Tetragonal Ge5S4Se from first principles

Ge5S4Se was modelled from Pb5S4Se (I4/mmm; itself made from PbS by substitution) by replacing Pb by Ge.

Structure relaxed by LDA in the program VASP. Relaxed separately: the machine-learned potential PET-OMat-S and rSCAN (VASP).

Computing times, on virtual CPUs of a shared server
Method | k-points | Work | Runs | Total CPU time
LDA (VASP) | 6×6×6 or 7×7×7 | 5 cells of 10 atoms, relaxed | 53 | 2 h
rSCAN (VASP) | 6×6×6 or 7×7×7 | 5 cells of 10 atoms, relaxed | 34 | 5.1 h
PET-OMat-S | n/a | 5 cells of 10 atoms, relaxed, some with phonons and elastic constants | 116 | 0.7 min
This crystal was computed as one of a series. A total includes any relaxation, mostly from another method's geometry, and further runs for band edges, spin states, other properties or references, whose cells and meshes can differ.

A machine-learned potential finds that this structure, once disturbed, distorts and gains at least 27 meV per atom. The formation energy's elemental references include the S8 molecule.

Formation energy (eV/atom): LDA gives −0.316, PET-OMat-S gives −0.199
Volume per atom (Å³): LDA gives 19.13, PET-OMat-S gives 20.71, rSCAN gives 20.35

At 0 K, PET-OMat-S finds it unstable, with imaginary vibration at the zone centre (down to 128i cm⁻¹).

data_Ge5S4Se
_symmetry_space_group_name_H-M 'I4/mmm'
_symmetry_Int_Tables_number 139
_cell_length_a 3.784
_cell_length_b 3.784
_cell_length_c 26.717
_cell_angle_alpha 90
_cell_angle_beta 90
_cell_angle_gamma 90
loop_
_atom_site_label
_atom_site_fract_x
_atom_site_fract_y
_atom_site_fract_z
S1 0 0 0.1013
S2 0 0 0.2998
Se1 0 0 0.5
Ge1 0 0 0.397
Ge2 0 0 0
Ge3 0 0 0.1995